Relaxed structures: MgZnO2

One point defect at a time was put into MgZnO2: O vacancy (next to 3 Mg and 1 Zn); Zn-on-Mg antisite; Zn vacancy. The perfect cell has 36 atoms. Its lattice was held, and the atoms relaxed.

A neutral Zn-on-Mg antisite in MgZnO2 (P3m1), 36-atom cell, relaxed in PBE:
{"group": "R3m", "cell": {"a": 9.895, "c": 15.61}, "sites": [["Mg", "3a", 0, 0, 0.3881], ["Mg", "3a", 0, 0, 0.7202], ["Mg", "18c", 0.0007, 0.3333, 0.0547], ["O", "3a", 0, 0, 0.1847], ["O", "3a", 0, 0, 0.5167], ["O", "3a", 0, 0, 0.8483], ["O", "9b", 0.2217, 0.4434, 0.6845], ["O", "9b", 0.2219, 0.4438, 0.352], ["O", "9b", 0.222, 0.111, 0.3521], ["O", "18c", 0, 0.3333, 0.8498], ["Zn", "3a", 0, 0, 0.0551], ["Zn", "9b", 0.221, 0.1105, 0.8894], ["Zn", "9b", 0.2218, 0.4437, 0.8903], ["Zn", "9b", 0.222, 0.4441, 0.2236]]}
